Cd3Cu4O7 (Imm2)

This crystal was built from Cd3Zn4O7 (Imm2; itself made from ZnO by substitution) by replacing Zn by Cu.

The geometry is from r2SCAN (VASP, 520 eV cutoff) under symmetry constraints. Single-point runs followed with AM05+U (VASP; U = 4 eV on Cu d, U = 7.5 eV on Zn d). Values from PBEsol (Quantum ESPRESSO) and the machine-learned potential SevenNet-0 follow a separate relaxation.

Computing times, on virtual CPUs of a shared Intel Xeon server
Method | k-points | One run
r2SCAN (VASP) | 10×10×10 | not given
PBEsol (Quantum ESPRESSO) | 10×10×10 | 19 min on 16 CPUs
AM05+U (VASP) | 10×10×10 | not given
SevenNet-0 | n/a | under 1 s on 1 CPU
One run is the wall time to compute the 14-atom cell from scratch, at fixed geometry with those k-points, plus any analysis of its bands, orbitals and charges, which differs between methods.

The cell's proportions changed by 70% as it relaxed. r2SCAN tends to overstate a metal's moments. r2SCAN often misses the gap of magnetic compounds like this one. The density of states is a broadened average over interpolated bands, and can be 20% or more from the value at the Fermi level itself. The spins were started parallel, and another order may lie lower.

Orthorhombic, Imm2 (No. 44), with a = 3.736 Å, b = 26.719 Å, c = 3.266 Å
O 4d (0, 0.3555, 0.918), 4d (0, 0.2192, 0.653), 4d (0, 0.0721, 0.625), 2b (1/2, 0, 0.410)
Cu 4d (0, 0.4276, 0.006), 4d (0, 0.2815, 0.971)
Cd 4d (0, 0.1449, 0.996), 2a (0, 0, 0.002)

Property | r2SCAN | PBEsol | AM05+U | SevenNet-0
Formation energy (eV/atom) | −0.875 | −0.700 | n/a | −0.693
Spin moment per atom (μB) | 0.05 | 0.02 | 0.16 | n/a
Volume per atom (Å³) | 11.64 | 11.41 | n/a | 12.25
Bulk modulus (GPa) | n/a | n/a | n/a | 89
Density of states within 0.4 eV of E_F (states/eV per atom) | 0.19 | 0.36 | n/a | n/a

It has no band gap in r2SCAN, and the states at the Fermi level are mainly Cu d and O p.

At 0 K, SevenNet-0 finds it unstable, with imaginary vibration in a supercell of 56 atoms (down to 60i cm⁻¹).